Relaxed structures: Sc2InN3

Biaxial strain was applied to Sc2InN3 in the (0001) plane. Positive strain is tensile. Indices refer to the conventional cell of the ordered crystal (P-3m1). On the cubic axes of the simpler crystal in which Sc and In aren't told apart, (0001) is of the type {111}. The atoms and the rest of the lattice relaxed, so that the only stress is the imposed one.

Sc2InN3 (P-3m1), relaxed in LAK (VASP):
{"group": "P-3m1", "cell": {"a": 3.261, "c": 7.897}, "sites": [["In", "1b", 0, 0, 0.5], ["N", "1a", 0, 0, 0], ["N", "2d", "1/3", "2/3", 0.3247], ["Sc", "2d", "1/3", "2/3", 0.8348]]}

Sc2InN3 (P-3m1), relaxed in TM (VASP):
{"group": "P-3m1", "cell": {"a": 3.239, "c": 7.831}, "sites": [["In", "1b", 0, 0, 0.5], ["N", "1a", 0, 0, 0], ["N", "2d", "1/3", "2/3", 0.3246], ["Sc", "2d", "1/3", "2/3", 0.8343]]}

Sc2InN3 (P-3m1), -1.2% biaxial strain in the (0001) plane, relaxed in r2SCAN (VASP):
{"group": "P-3m1", "cell": {"a": 3.201, "c": 7.884}, "sites": [["In", "1b", 0, 0, 0.5], ["N", "1a", 0, 0, 0], ["N", "2d", "1/3", "2/3", 0.3252], ["Sc", "2d", "1/3", "2/3", 0.8344]]}

Sc2InN3 (P-3m1), -1.2% biaxial strain in the (0001) plane, relaxed in PBEsol (Quantum ESPRESSO):
{"group": "P-3m1", "cell": {"a": 3.178, "c": 7.815}, "sites": [["In", "1b", 0, 0, 0.5], ["N", "1a", 0, 0, 0], ["N", "2d", "1/3", "2/3", 0.324], ["Sc", "2d", "1/3", "2/3", 0.8346]]}

Sc2InN3 (P-3m1), -1.2% biaxial strain in the (0001) plane, relaxed in LAK (VASP):
{"group": "P-3m1", "cell": {"a": 3.222, "c": 7.945}, "sites": [["In", "1b", 0, 0, 0.5], ["N", "1a", 0, 0, 0], ["N", "2d", "1/3", "2/3", 0.3248], ["Sc", "2d", "1/3", "2/3", 0.835]]}

Sc2InN3 (P-3m1), -1.2% biaxial strain in the (0001) plane, relaxed in TM (VASP):
{"group": "P-3m1", "cell": {"a": 3.2, "c": 7.884}, "sites": [["In", "1b", 0, 0, 0.5], ["N", "1a", 0, 0, 0], ["N", "2d", "1/3", "2/3", 0.3246], ["Sc", "2d", "1/3", "2/3", 0.8342]]}

Sc2InN3 (P-3m1), -2.4% biaxial strain in the (0001) plane, relaxed in r2SCAN (VASP):
{"group": "P-3m1", "cell": {"a": 3.162, "c": 7.931}, "sites": [["In", "1b", 0, 0, 0.5], ["N", "1a", 0, 0, 0], ["N", "2d", "1/3", "2/3", 0.3252], ["Sc", "2d", "1/3", "2/3", 0.8346]]}

Sc2InN3 (P-3m1), -2.4% biaxial strain in the (0001) plane, relaxed in PBEsol (Quantum ESPRESSO):
{"group": "P-3m1", "cell": {"a": 3.139, "c": 7.865}, "sites": [["In", "1b", 0, 0, 0.5], ["N", "1a", 0, 0, 0], ["N", "2d", "1/3", "2/3", 0.324], ["Sc", "2d", "1/3", "2/3", 0.8348]]}

Sc2InN3 (P-3m1), -2.4% biaxial strain in the (0001) plane, relaxed in LAK (VASP):
{"group": "P-3m1", "cell": {"a": 3.183, "c": 7.994}, "sites": [["In", "1b", 0, 0, 0.5], ["N", "1a", 0, 0, 0], ["N", "2d", "1/3", "2/3", 0.3248], ["Sc", "2d", "1/3", "2/3", 0.8351]]}

Sc2InN3 (P-3m1), -2.4% biaxial strain in the (0001) plane, relaxed in TM (VASP):
{"group": "P-3m1", "cell": {"a": 3.161, "c": 7.936}, "sites": [["In", "1b", 0, 0, 0.5], ["N", "1a", 0, 0, 0], ["N", "2d", "1/3", "2/3", 0.3246], ["Sc", "2d", "1/3", "2/3", 0.8345]]}

Sc2InN3 (P-3m1), -3.6% biaxial strain in the (0001) plane, relaxed in r2SCAN (VASP):
{"group": "P-3m1", "cell": {"a": 3.123, "c": 7.98}, "sites": [["In", "1b", 0, 0, 0.5], ["N", "1a", 0, 0, 0], ["N", "2d", "1/3", "2/3", 0.3252], ["Sc", "2d", "1/3", "2/3", 0.8348]]}

Sc2InN3 (P-3m1), -3.6% biaxial strain in the (0001) plane, relaxed in PBEsol (Quantum ESPRESSO):
{"group": "P-3m1", "cell": {"a": 3.101, "c": 7.916}, "sites": [["In", "1b", 0, 0, 0.5], ["N", "1a", 0, 0, 0], ["N", "2d", "1/3", "2/3", 0.324], ["Sc", "2d", "1/3", "2/3", 0.835]]}

Sc2InN3 (P-3m1), -3.6% biaxial strain in the (0001) plane, relaxed in LAK (VASP):
{"group": "P-3m1", "cell": {"a": 3.144, "c": 8.044}, "sites": [["In", "1b", 0, 0, 0.5], ["N", "1a", 0, 0, 0], ["N", "2d", "1/3", "2/3", 0.3248], ["Sc", "2d", "1/3", "2/3", 0.8352]]}

Sc2InN3 (P-3m1), -3.6% biaxial strain in the (0001) plane, relaxed in TM (VASP):
{"group": "P-3m1", "cell": {"a": 3.122, "c": 7.988}, "sites": [["In", "1b", 0, 0, 0.5], ["N", "1a", 0, 0, 0], ["N", "2d", "1/3", "2/3", 0.3244], ["Sc", "2d", "1/3", "2/3", 0.8351]]}

Sc2InN3 (P-3m1), -3.6% biaxial strain in the (0001) plane, other dimensions held, relaxed in r2SCAN (VASP):
{"group": "P-3m1", "cell": {"a": 3.123, "c": 7.839}, "sites": [["In", "1b", 0, 0, 0.5], ["N", "1a", 0, 0, 0], ["N", "2d", "1/3", "2/3", 0.3252], ["Sc", "2d", "1/3", "2/3", 0.8346]]}

Sc2InN3 (P-3m1), -3.6% biaxial strain in the (0001) plane, other dimensions held, relaxed in PBEsol (Quantum ESPRESSO):
{"group": "P-3m1", "cell": {"a": 3.101, "c": 7.765}, "sites": [["In", "1b", 0, 0, 0.5], ["N", "1a", 0, 0, 0], ["N", "2d", "1/3", "2/3", 0.324], ["Sc", "2d", "1/3", "2/3", 0.8348]]}

Sc2InN3 (P-3m1), -3.6% biaxial strain in the (0001) plane, other dimensions held, relaxed in LAK (VASP):
{"group": "P-3m1", "cell": {"a": 3.144, "c": 7.897}, "sites": [["In", "1b", 0, 0, 0.5], ["N", "1a", 0, 0, 0], ["N", "2d", "1/3", "2/3", 0.3249], ["Sc", "2d", "1/3", "2/3", 0.8351]]}

Sc2InN3 (P-3m1), -3.6% biaxial strain in the (0001) plane, other dimensions held, relaxed in TM (VASP):
{"group": "P-3m1", "cell": {"a": 3.122, "c": 7.832}, "sites": [["In", "1b", 0, 0, 0.5], ["N", "1a", 0, 0, 0], ["N", "2d", "1/3", "2/3", 0.3245], ["Sc", "2d", "1/3", "2/3", 0.8348]]}
